Computed properties of SrRu2Sn2 (I4/mmm)

This crystal was derived from SrRu2Ge2 (I4/mmm) by replacing Ge by Sn.

Our DFT code relaxed the cell in r2SCAN, with our DFT code's soft PAW datasets, plane waves to 500 eV, Gaussian smearing of 0.1 eV. That geometry also served for the hybrid HSE06 (our DFT code). A copy was also relaxed with PBEsol (our DFT code) and the machine-learned potential MACE-MPA-0.

Computing times, on virtual CPUs of a shared AMD EPYC server
Method | k-points | One run
r2SCAN (our DFT code) | 10×10×10 | 70 s on 1 CPU
r2SCAN (VASP) | 10×10×10 | not given
PBEsol (our DFT code) | 10×10×10 | 52 s on 1 CPU
TM (VASP) | 10×10×10 | not given
MS2 (VASP) | 10×10×10 | not given
HSE06 (our DFT code) | 8×8×8 | 2 min on 6 CPUs
MACE-MPA-0 | n/a | under 1 s on 1 CPU
PBEsol+DMFT (w2dynamics) | 8×8×8 | not given
One run is the wall time to compute the 5-atom cell from scratch, at fixed geometry with those k-points, plus any analysis of its bands, orbitals and charges, which differs between methods. DMFT's k-points and times are for primitive cells, which can have fewer atoms, and one run covers its bands and all the iterations of its loop.

HSE06 tends to make a metal's bands too wide and its moments too large, so a GGA is often nearer to measurement. The density of states is a broadened average over interpolated bands, and can be 20% or more from the value at the Fermi level itself.

Property | r2SCAN | HSE06 | PBEsol | MACE-MPA-0
Formation energy (eV/atom) | −0.271 | n/a | −0.208 | −0.235
Volume per atom (Å³) | 22.93 | n/a | 22.38 | 23.11
Bulk modulus (GPa) | n/a | n/a | 88 | 92
Density of states at E_F (states/eV per atom) | 0.40 | 0.25 | 0.49 | n/a
Shear modulus (GPa) | n/a | n/a | 32 | 33
Debye temperature from elasticity (K) | n/a | n/a | 238 | 244
Highest phonon at Γ (cm⁻¹) | n/a | n/a | 243 | 216

It has no band gap in r2SCAN, and the states at the Fermi level are mainly Ru d. It has none in HSE06 either. Dynamical mean-field theory (PBEsol+DMFT in w2dynamics; U = 4.7 eV and J = 0.62 eV on Ru d) describes the paramagnet at 600 K. Such results depend on U and J. The paramagnet is a Fermi liquid. It has a mass enhancement of 1.2 and no large unscreened d moment.

At 0 K, PBEsol finds no imaginary vibration at the zone centre, though MACE-MPA-0 finds a vibration that is very soft or unstable.

The crystal is tetragonal (I4/mmm). Its primitive cell in fractional coordinates:
a, b, c = 4.595, 4.595, 6.329 Å; α, β, γ = 111.29°, 111.29°, 90°
Sn 0.6394 0.6394 0.2789
Sn 0.3606 0.3606 0.7211
Sr 0 0 0
Ru 0.75 0.25 0.5
Ru 0.25 0.75 0.5